Relaxed structures: AlSc3O6

A uniaxial stress strained AlSc3O6 along [0001]. Positive strain is tensile. The atoms and the rest of the lattice relaxed, so that the only stress is the imposed one.

AlSc3O6 (R3), -3% uniaxial strain along [0001], relaxed in PBE (Quantum ESPRESSO):
{"group": "R3", "cell": {"a": 5.268, "c": 13.55}, "sites": [["Al", "3a", 0, 0, 0.3507], ["O", "9b", 0.0395, 0.6996, 0.4165], ["O", "9b", 0.0521, 0.3732, 0.9216], ["Sc", "3a", 0, 0, 0.1372], ["Sc", "3a", 0, 0, 0.6404], ["Sc", "3a", 0, 0, 0.8571]]}

AlSc3O6 (R3), -1.5% uniaxial strain along [0001], relaxed in PBE (Quantum ESPRESSO):
{"group": "R3", "cell": {"a": 5.25, "c": 13.76}, "sites": [["Al", "3a", 0, 0, 0.6498], ["O", "9b", 0.0063, 0.6344, 0.9172], ["O", "9b", 0.0118, 0.294, 0.7452], ["Sc", "3a", 0, 0, 0.1433], ["Sc", "3a", 0, 0, 0.358], ["Sc", "3a", 0, 0, 0.8619]]}

AlSc3O6 (R3), +1.5% uniaxial strain along [0001], relaxed in PBE (Quantum ESPRESSO):
{"group": "R3", "cell": {"a": 5.215, "c": 14.179}, "sites": [["Al", "3a", 0, 0, 0.6507], ["O", "9b", 0.0058, 0.6359, 0.9179], ["O", "9b", 0.0111, 0.2951, 0.7454], ["Sc", "3a", 0, 0, 0.1438], ["Sc", "3a", 0, 0, 0.3552], ["Sc", "3a", 0, 0, 0.8606]]}

AlSc3O6 (R3), +3% uniaxial strain along [0001], relaxed in PBE (Quantum ESPRESSO):
{"group": "R3", "cell": {"a": 5.198, "c": 14.388}, "sites": [["Al", "3a", 0, 0, 0.6511], ["O", "9b", 0.0055, 0.6367, 0.9182], ["O", "9b", 0.0108, 0.2957, 0.7454], ["Sc", "3a", 0, 0, 0.1438], ["Sc", "3a", 0, 0, 0.3539], ["Sc", "3a", 0, 0, 0.8601]]}

AlSc3O6 (R3), +3% uniaxial strain along [0001], other dimensions held, relaxed in PBE (Quantum ESPRESSO):
{"group": "R3", "cell": {"a": 5.232, "c": 14.388}, "sites": [["Al", "3a", 0, 0, 0.6509], ["O", "9b", 0.0058, 0.6371, 0.9183], ["O", "9b", 0.0106, 0.2955, 0.7455], ["Sc", "3a", 0, 0, 0.1435], ["Sc", "3a", 0, 0, 0.354], ["Sc", "3a", 0, 0, 0.86]]}
